Relaxed structures: CoPd4Al5

Films of CoPd4Al5 with (110) faces were cut to different thicknesses. Each has the bulk's composition, and bare surfaces. The in-plane lattice was held at the bulk's, and all atoms relaxed.

CoPd4Al5 (P4/mmm), spin-polarized, relaxed in r2SCAN:
{"group": "P4/mmm", "cell": {"a": 3.002, "c": 15.181}, "sites": [["Al", "1d", 0.5, 0.5, 0.5], ["Al", "2h", 0.5, 0.5, 0.0878], ["Al", "2h", 0.5, 0.5, 0.2945], ["Co", "1a", 0, 0, 0], ["Pd", "2g", 0, 0, 0.1926], ["Pd", "2g", 0, 0, 0.3956]]}

The (110) surface of CoPd4Al5 (P4/mmm), 4.2 Å film, spin-polarized, relaxed in PBEsol:
20
Lattice="15.4785 0 0 0 4.182 0 0 0 15.1166" pbc="T T F"
Al 1.363 0 6.514
Al 4.499 0 6.525
Al 10.979 0 6.525
Al 14.116 0 6.514
Pd 2.915 2.091 6.516
Pd 6.044 2.091 6.55
Pd 9.434 2.091 6.55
Pd 12.563 2.091 6.516
Al 7.739 0 6.623
Co 0 2.091 6.597
Co 0 0 8.519
Al 7.739 2.091 8.494
Pd 2.915 0 8.6
Pd 6.044 0 8.567
Pd 9.434 0 8.567
Pd 12.563 0 8.6
Al 1.363 2.091 8.602
Al 4.499 2.091 8.591
Al 10.979 2.091 8.591
Al 14.116 2.091 8.602

The (110) surface of CoPd4Al5 (P4/mmm), 4.2 Å film, spin-polarized, relaxed in r2SCAN (doubtful):
20
Lattice="15.1818 0 0 0 4.2449 0 0 0 15.1166" pbc="T T F"
Al 4.519 0 6.527
Al 7.591 0 6.52
Al 10.663 0 6.527
Co 0 2.122 6.499
Pd 3.018 2.122 6.465
Pd 6.067 2.122 6.494
Pd 9.115 2.122 6.494
Pd 12.164 2.122 6.465
Al 1.445 0 6.592
Al 13.737 0 6.592
Al 1.445 2.122 8.524
Al 13.737 2.122 8.524
Co 0 0 8.618
Pd 6.067 0 8.623
Pd 9.115 0 8.623
Al 4.519 2.122 8.59
Al 7.591 2.122 8.596
Al 10.663 2.122 8.59
Pd 3.018 0 8.651
Pd 12.164 0 8.651

The (110) surface of CoPd4Al5 (P4/mmm), 6.3 Å film, spin-polarized, relaxed in PBEsol:
30
Lattice="15.4785 0 0 0 4.182 0 0 0 17.2331" pbc="T T F"
Al 4.541 0 6.44
Al 10.938 0 6.44
Al 1.349 0 6.481
Al 7.739 0 6.492
Al 14.13 0 6.481
Pd 2.966 2.091 6.608
Pd 6.128 2.091 6.627
Pd 9.35 2.091 6.627
Pd 12.513 2.091 6.608
Co 0 2.091 6.691
Co 0 0 8.617
Pd 2.954 0 8.617
Pd 6.078 0 8.617
Pd 9.401 0 8.617
Pd 12.525 0 8.617
Al 1.369 2.091 8.617
Al 4.533 2.091 8.617
Al 7.739 2.091 8.617
Al 10.945 2.091 8.617
Al 14.11 2.091 8.617
Co 0 2.091 10.542
Pd 2.966 2.091 10.625
Pd 6.128 2.091 10.606
Pd 9.35 2.091 10.606
Pd 12.513 2.091 10.625
Al 7.739 0 10.741
Al 1.349 0 10.752
Al 4.541 0 10.793
Al 10.938 0 10.793
Al 14.13 0 10.752

The (110) surface of CoPd4Al5 (P4/mmm), 6.3 Å film, spin-polarized, relaxed in r2SCAN (doubtful):
30
Lattice="15.1818 0 0 0 4.2449 0 0 0 17.2331" pbc="T T F"
Al 4.502 0 6.43
Al 7.591 0 6.446
Al 10.68 0 6.43
Al 1.378 0 6.519
Al 13.804 0 6.519
Co 0 2.122 6.597
Pd 2.965 2.122 6.587
Pd 6.049 2.122 6.585
Pd 9.133 2.122 6.585
Pd 12.217 2.122 6.587
Co 0 0 8.617
Pd 2.934 0 8.617
Pd 5.992 0 8.617
Pd 9.189 0 8.617
Pd 12.248 0 8.617
Al 1.357 2.122 8.617
Al 4.489 2.122 8.617
Al 7.591 2.122 8.617
Al 10.692 2.122 8.617
Al 13.824 2.122 8.617
Co 0 2.122 10.636
Pd 2.965 2.122 10.646
Pd 6.049 2.122 10.648
Pd 9.133 2.122 10.648
Pd 12.217 2.122 10.646
Al 1.378 0 10.715
Al 13.804 0 10.715
Al 4.502 0 10.803
Al 7.591 0 10.787
Al 10.68 0 10.803

The (110) surface of CoPd4Al5 (P4/mmm), 8.5 Å film, spin-polarized, relaxed in PBEsol:
40
Lattice="15.4785 0 0 0 4.182 0 0 0 19.3497" pbc="T T F"
Al 1.356 0 6.529
Al 4.55 0 6.461
Al 7.739 0 6.483
Al 10.928 0 6.461
Al 14.122 0 6.529
Pd 2.962 2.091 6.624
Pd 6.128 2.091 6.619
Pd 9.35 2.091 6.619
Pd 12.517 2.091 6.624
Co 0 2.091 6.716
Al 1.366 2.091 8.63
Al 4.552 2.091 8.573
Al 7.739 2.091 8.575
Al 10.926 2.091 8.573
Al 14.112 2.091 8.63
Co 0 0 8.699
Pd 2.986 0 8.68
Pd 6.133 0 8.69
Pd 9.345 0 8.69
Pd 12.493 0 8.68
Al 1.366 0 10.719
Al 14.112 0 10.719
Co 0 2.091 10.65
Pd 2.986 2.091 10.67
Pd 6.133 2.091 10.66
Pd 9.345 2.091 10.66
Pd 12.493 2.091 10.67
Al 4.552 0 10.777
Al 7.739 0 10.775
Al 10.926 0 10.777
Co 0 0 12.634
Pd 2.962 0 12.726
Pd 6.128 0 12.73
Pd 9.35 0 12.73
Pd 12.517 0 12.726
Al 1.356 2.091 12.82
Al 14.122 2.091 12.82
Al 4.55 2.091 12.888
Al 7.739 2.091 12.867
Al 10.928 2.091 12.888

The (110) surface of CoPd4Al5 (P4/mmm), 8.5 Å film, spin-polarized, relaxed in r2SCAN (doubtful):
40
Lattice="15.1818 0 0 0 4.2449 0 0 0 19.3497" pbc="T T F"
Al 4.49 0 6.441
Al 10.691 0 6.441
Al 1.376 0 6.541
Al 7.591 0 6.464
Al 13.806 0 6.541
Co 0 2.122 6.594
Pd 2.936 2.122 6.566
Pd 6.028 2.122 6.559
Pd 9.154 2.122 6.559
Pd 12.246 2.122 6.566
Al 4.483 2.122 8.545
Al 10.699 2.122 8.545
Al 1.345 2.122 8.599
Al 7.591 2.122 8.559
Al 13.836 2.122 8.599
Co 0 0 8.677
Pd 2.941 0 8.68
Pd 6.011 0 8.682
Pd 9.17 0 8.682
Pd 12.241 0 8.68
Co 0 2.122 10.673
Pd 2.941 2.122 10.67
Pd 6.011 2.122 10.668
Pd 9.17 2.122 10.668
Pd 12.241 2.122 10.67
Al 1.345 0 10.75
Al 4.483 0 10.805
Al 7.591 0 10.791
Al 10.699 0 10.805
Al 13.836 0 10.75
Co 0 0 12.756
Pd 2.936 0 12.784
Pd 6.028 0 12.79
Pd 9.154 0 12.79
Pd 12.246 0 12.784
Al 1.376 2.122 12.808
Al 13.806 2.122 12.808
Al 4.49 2.122 12.909
Al 7.591 2.122 12.885
Al 10.691 2.122 12.909
